Relaxed structures: HfZr4N

Films of HfZr4N with (110) faces were cut to different thicknesses. Each has the bulk's composition, and bare surfaces. Indices refer to the conventional cell of the ordered crystal (P-1). The in-plane lattice was held at the bulk's, and all atoms relaxed.

HfZr4N (started in P-1), relaxed in PBEsol (doubtful: it relaxed to a cell whose proportions differ from the given one's by over 8%):
{"group": "C2/c", "cell": {"a": 14.08, "b": 5.6, "c": 6.043, "beta": 104.35}, "sites": [["Hf", "4e", 0, 0.0833, 0.75], ["N", "4d", 0.25, 0.25, 0.5], ["Zr", "8f", 0.1012, 0.4092, 0.4529], ["Zr", "8f", 0.2032, 0.0767, 0.1549]]}

The (110) surface of HfZr4N (P-1), 3.7 Å film, relaxed in r2SCAN:
12
Lattice="7.6668 -0.0054 0 -0.6839 8.3068 0 0 0 16.2289" pbc="T T F"
Zr 2.951 2.757 6.704
Zr 6.178 3.154 6.886
Zr 4.95 0.215 7.385
Hf 0.455 0.894 7.607
Zr 2.091 6.48 7.688
N 4.537 2.306 8.114
N 4.195 6.46 8.114
Zr 6.3 6.439 8.54
Hf 0.952 3.724 8.622
Zr 4.125 4.398 8.844
Zr 2.896 1.458 9.343
Zr 6.123 1.855 9.525

The (110) surface of HfZr4N (P-1), 3.7 Å film, relaxed in PBEsol:
12
Lattice="7.5763 -0.003 0 -0.6733 8.2105 0 0 0 16.2289" pbc="T T F"
Zr 2.908 2.757 6.729
Zr 6.112 3.167 6.926
Zr 4.888 0.212 7.35
Hf 0.457 0.887 7.572
Zr 2.071 6.391 7.675
N 4.484 2.281 8.114
N 4.148 6.386 8.114
Zr 6.225 6.381 8.554
Hf 0.935 3.677 8.657
Zr 4.08 4.35 8.878
Zr 2.857 1.395 9.303
Zr 6.06 1.804 9.5

The (110) surface of HfZr4N (P-1), 7.4 Å film, relaxed in r2SCAN:
24
Lattice="7.6668 -0.0054 0 -0.6839 8.3068 0 0 0 19.9402" pbc="T T F"
Zr 2.909 2.669 6.729
Zr 6.288 3.023 6.837
Zr 4.989 0.269 7.377
Hf 0.524 0.851 7.679
Zr 6.353 6.048 7.981
N 4.194 6.502 7.995
N 4.56 2.33 8.054
Zr 1.997 6.7 8.236
Hf 0.912 3.713 8.787
Zr 4.073 4.409 8.798
Zr 2.992 1.426 9.498
Zr 6.063 2.012 9.723
Zr 4.419 7.217 10.217
Zr -0.177 7.809 10.442
Zr 6.409 4.82 11.142
Hf 1.903 5.522 11.153
Zr 0.818 2.536 11.704
N 6.288 2.728 11.945
N 5.922 6.9 11.886
Zr 4.129 3.182 11.959
Hf 2.975 0.078 12.261
Zr 6.176 0.654 12.563
Zr 4.194 6.207 13.103
Zr -0.094 6.566 13.212

The (110) surface of HfZr4N (P-1), 7.4 Å film, relaxed in PBEsol:
24
Lattice="7.5763 -0.003 0 -0.6733 8.2105 0 0 0 19.9402" pbc="T T F"
Zr 2.865 2.635 6.768
Zr 6.212 2.99 6.874
Zr 4.921 0.256 7.387
Hf 0.519 0.821 7.696
Zr 6.287 5.968 8.017
N 4.15 6.413 8.004
N 4.515 2.294 8.087
Zr 1.971 6.617 8.251
Hf 0.902 3.651 8.816
Zr 4.029 4.352 8.807
Zr 2.958 1.397 9.5
Zr 6.003 1.983 9.73
Zr 4.358 7.143 10.21
Zr -0.173 7.732 10.44
Zr 6.332 4.774 11.134
Hf 1.883 5.478 11.124
Zr 0.814 2.512 11.689
N 6.211 2.713 11.936
Zr 4.074 3.158 11.923
N 5.846 6.832 11.853
Hf 2.939 0.097 12.244
Zr 6.113 0.659 12.553
Zr 4.149 6.136 13.067
Zr -0.081 6.495 13.172

The (110) surface of HfZr4N (P-1), 11.1 Å film, relaxed in r2SCAN:
36
Lattice="7.6668 -0.0054 0 -0.6839 8.3068 0 0 0 23.6516" pbc="T T F"
Zr 2.92 2.686 6.693
Zr 6.27 3.034 6.822
Zr 4.987 0.287 7.339
Hf 0.501 0.851 7.672
Zr 6.342 6.116 7.927
N 4.541 2.338 8.044
N 4.181 6.524 7.995
Zr 1.997 6.652 8.177
Hf 0.919 3.728 8.738
Zr 4.07 4.424 8.799
Zr 2.985 1.389 9.45
Zr 6.038 2.015 9.725
Zr 4.406 7.258 10.215
Zr -0.141 7.785 10.465
Zr 6.433 4.874 11.023
Hf 1.956 5.448 11.159
Zr 0.855 2.482 11.685
N 6.287 2.77 11.826
N 5.945 6.924 11.826
Zr 4.052 3.064 11.967
Hf 2.951 0.098 12.493
Zr 6.141 0.667 12.628
Zr 4.364 6.068 13.187
Zr -0.183 6.595 13.436
Zr 6.536 3.526 13.927
Zr 1.922 4.157 14.201
Zr 0.837 1.123 14.852
Hf 3.988 1.818 14.914
Zr 2.225 7.201 15.474
N 0.366 3.208 15.608
N 0.042 7.329 15.657
Zr 5.547 7.731 15.724
Hf 4.405 4.695 15.979
Zr -0.08 5.259 16.312
Zr 6.303 2.507 16.83
Zr 1.986 2.86 16.958

The (110) surface of HfZr4N (P-1), 11.1 Å film, relaxed in PBEsol:
36
Lattice="7.5763 -0.003 0 -0.6733 8.2105 0 0 0 23.6516" pbc="T T F"
Zr 2.872 2.655 6.749
Zr 6.187 3 6.875
Zr 4.908 0.277 7.366
Hf 0.5 0.822 7.714
Zr 6.277 6.047 7.985
N 4.138 6.437 8.028
N 4.496 2.305 8.097
Zr 1.972 6.571 8.226
Hf 0.9 3.671 8.781
Zr 4.024 4.369 8.834
Zr 2.944 1.371 9.469
Zr 5.977 1.979 9.746
Zr 4.346 7.184 10.235
Zr -0.127 7.701 10.485
Zr 6.353 4.819 11.02
Hf 1.932 5.39 11.155
Zr 0.848 2.465 11.687
N 6.213 2.74 11.826
N 5.877 6.845 11.826
Zr 4.003 3.018 11.965
Hf 2.918 0.093 12.497
Zr 6.074 0.661 12.631
Zr 4.304 5.992 13.167
Zr -0.169 6.51 13.417
Zr 6.45 3.501 13.906
Zr 1.906 4.112 14.182
Zr 0.826 1.115 14.818
Hf 3.95 1.813 14.871
Zr 2.205 7.123 15.425
N 0.355 3.178 15.555
N 0.039 7.256 15.624
Zr 5.476 7.644 15.667
Hf 4.351 4.661 15.937
Zr -0.058 5.206 16.286
Zr 6.24 2.481 16.777
Zr 1.979 2.828 16.902
